Relaxed structures: Hf2CSn

In Hf2CSn, every Sn atom was replaced by Al, Ge or Cd. Each began in the structure of Hf2CSn, and the atoms and the lattice relaxed within its symmetry.

Hf2CSn (R3m), relaxed in vdW-DF3-opt1 (Quantum ESPRESSO):
{"group": "R3m", "cell": {"a": 3.297, "c": 21.764}, "sites": [["C", "3a", 0, 0, 0.3887], ["Hf", "3a", 0, 0, 0.7793], ["Hf", "3a", 0, 0, 0.9996], ["Sn", "3a", 0, 0, 0.5567]]}

Hf2CSn (R3m), relaxed in LDA (VASP):
{"group": "R3m", "cell": {"a": 3.265, "c": 21.58}, "sites": [["C", "3a", 0, 0, 0.6112], ["Hf", "3a", 0, 0, 0.0005], ["Hf", "3a", 0, 0, 0.2207], ["Sn", "3a", 0, 0, 0.4433]]}

Hf2CAl (R3m), relaxed in PBEsol (our DFT code):
{"group": "R3m", "cell": {"a": 3.235, "c": 21.556}, "sites": [["Al", "3a", 0, 0, 0.5562], ["C", "3a", 0, 0, 0.3887], ["Hf", "3a", 0, 0, 0.7806], ["Hf", "3a", 0, 0, 0.9987]]}

Hf2CAl (R3m), relaxed in vdW-DF3-opt1 (Quantum ESPRESSO):
{"group": "R3m", "cell": {"a": 3.243, "c": 21.557}, "sites": [["Al", "3a", 0, 0, 0.4438], ["C", "3a", 0, 0, 0.6114], ["Hf", "3a", 0, 0, 0.0014], ["Hf", "3a", 0, 0, 0.2192]]}

Hf2CAl (R3m), relaxed in LDA (VASP):
{"group": "R3m", "cell": {"a": 3.214, "c": 21.417}, "sites": [["Al", "3a", 0, 0, 0.5562], ["C", "3a", 0, 0, 0.3887], ["Hf", "3a", 0, 0, 0.7805], ["Hf", "3a", 0, 0, 0.9987]]}

Hf2CGe (R3m), relaxed in PBEsol (our DFT code):
{"group": "R3m", "cell": {"a": 3.241, "c": 20.51}, "sites": [["C", "3a", 0, 0, 0.3884], ["Ge", "3a", 0, 0, 0.5569], ["Hf", "3a", 0, 0, 0.7841], ["Hf", "3a", 0, 0, 0.9948]]}

Hf2CGe (R3m), relaxed in vdW-DF3-opt1 (Quantum ESPRESSO):
{"group": "R3m", "cell": {"a": 3.252, "c": 20.477}, "sites": [["C", "3a", 0, 0, 0.6117], ["Ge", "3a", 0, 0, 0.443], ["Hf", "3a", 0, 0, 0.0053], ["Hf", "3a", 0, 0, 0.2158]]}

Hf2CGe (R3m), relaxed in LDA (VASP):
{"group": "R3m", "cell": {"a": 3.219, "c": 20.342}, "sites": [["C", "3a", 0, 0, 0.3884], ["Ge", "3a", 0, 0, 0.5569], ["Hf", "3a", 0, 0, 0.7842], ["Hf", "3a", 0, 0, 0.9947]]}

Hf2CCd (R3m), relaxed in PBEsol (our DFT code):
{"group": "R3m", "cell": {"a": 3.252, "c": 22.466}, "sites": [["C", "3a", 0, 0, 0.6114], ["Cd", "3a", 0, 0, 0.4439], ["Hf", "3a", 0, 0, 0.2222], ["Hf", "3a", 0, 0, 0.9983]]}

Hf2CCd (R3m), relaxed in vdW-DF3-opt1 (Quantum ESPRESSO):
{"group": "R3m", "cell": {"a": 3.255, "c": 22.414}, "sites": [["C", "3a", 0, 0, 0.3885], ["Cd", "3a", 0, 0, 0.5562], ["Hf", "3a", 0, 0, 0.0015], ["Hf", "3a", 0, 0, 0.778]]}

Hf2CCd (R3m), relaxed in LDA (VASP):
{"group": "R3m", "cell": {"a": 3.226, "c": 22.206}, "sites": [["C", "3a", 0, 0, 0.3886], ["Cd", "3a", 0, 0, 0.5561], ["Hf", "3a", 0, 0, 0.0014], ["Hf", "3a", 0, 0, 0.7781]]}

Hf2CCd (R3m), held on the lattice of Hf2CSn, relaxed in r2SCAN (our DFT code):
{"group": "R3m", "cell": {"a": 3.317, "c": 21.849}, "sites": [["C", "3a", 0, 0, 0.6118], ["Cd", "3a", 0, 0, 0.4438], ["Hf", "3a", 0, 0, 0.2214], ["Hf", "3a", 0, 0, 0.9988]]}

Hf2CCd (R3m), held on the lattice of Hf2CSn, relaxed in PBEsol (our DFT code):
{"group": "R3m", "cell": {"a": 3.287, "c": 21.774}, "sites": [["C", "3a", 0, 0, 0.6116], ["Cd", "3a", 0, 0, 0.4439], ["Hf", "3a", 0, 0, 0.2214], ["Hf", "3a", 0, 0, 0.999]]}

Hf2CCd (R3m), held on the lattice of Hf2CSn, relaxed in vdW-DF3-opt1 (Quantum ESPRESSO):
{"group": "R3m", "cell": {"a": 3.297, "c": 21.764}, "sites": [["C", "3a", 0, 0, 0.6116], ["Cd", "3a", 0, 0, 0.4438], ["Hf", "3a", 0, 0, 0.2213], ["Hf", "3a", 0, 0, 0.999]]}

Hf2CCd (R3m), held on the lattice of Hf2CSn, relaxed in LDA (VASP):
{"group": "R3m", "cell": {"a": 3.265, "c": 21.581}, "sites": [["C", "3a", 0, 0, 0.6116], ["Cd", "3a", 0, 0, 0.4439], ["Hf", "3a", 0, 0, 0.2212], ["Hf", "3a", 0, 0, 0.9991]]}
